Relaxed structures: LaRu3Si2

In LaRu3Si2, every Ru atom was replaced by Rh or Ir. Each began in the structure of LaRu3Si2, and the atoms and the lattice relaxed within its symmetry.

LaRu3Si2 (P6/mmm), relaxed in LDA (GPAW):
{"group": "P6/mmm", "cell": {"a": 5.57, "c": 3.582}, "sites": [["La", "1a", 0, 0, 0], ["Ru", "3g", 0, 0.5, 0.5], ["Si", "2c", "1/3", "2/3", 0]]}

LaRu3Si2 (P6/mmm), relaxed in vdW-DF (SIESTA):
{"group": "P6/mmm", "cell": {"a": 5.775, "c": 3.664}, "sites": [["La", "1a", 0, 0, 0], ["Ru", "3g", 0, 0.5, 0.5], ["Si", "2c", "1/3", "2/3", 0]]}

LaRh3Si2 (P6/mmm), unstable to distortion according to a learned potential, relaxed in PBEsol (our DFT code):
{"group": "P6/mmm", "cell": {"a": 5.569, "c": 3.639}, "sites": [["La", "1a", 0, 0, 0], ["Rh", "3g", 0, 0.5, 0.5], ["Si", "2c", "1/3", "2/3", 0]]}

LaRh3Si2 (P6/mmm), unstable to distortion according to a learned potential, relaxed in LDA (GPAW):
{"group": "P6/mmm", "cell": {"a": 5.542, "c": 3.625}, "sites": [["La", "1a", 0, 0, 0], ["Rh", "3g", 0, 0.5, 0.5], ["Si", "2c", "1/3", "2/3", 0]]}

LaRh3Si2 (P6/mmm), unstable to distortion according to a learned potential, relaxed in r2SCAN (our DFT code):
{"group": "P6/mmm", "cell": {"a": 5.621, "c": 3.639}, "sites": [["La", "1a", 0, 0, 0], ["Rh", "3g", 0, 0.5, 0.5], ["Si", "2c", "1/3", "2/3", 0]]}

LaRh3Si2 (P6/mmm), unstable to distortion according to a learned potential, relaxed in vdW-DF (SIESTA):
{"group": "P6/mmm", "cell": {"a": 5.728, "c": 3.726}, "sites": [["La", "1a", 0, 0, 0], ["Rh", "3g", 0, 0.5, 0.5], ["Si", "2c", "1/3", "2/3", 0]]}

LaIr3Si2 (P6/mmm), unstable to distortion according to a learned potential, relaxed in LDA (GPAW):
{"group": "P6/mmm", "cell": {"a": 5.55, "c": 3.658}, "sites": [["Ir", "3g", 0, 0.5, 0.5], ["La", "1a", 0, 0, 0], ["Si", "2c", "1/3", "2/3", 0]]}

LaIr3Si2 (P6/mmm), unstable to distortion according to a learned potential, relaxed in vdW-DF (SIESTA):
{"group": "P6/mmm", "cell": {"a": 5.734, "c": 3.744}, "sites": [["Ir", "3g", 0, 0.5, 0.5], ["La", "1a", 0, 0, 0], ["Si", "2c", "1/3", "2/3", 0]]}
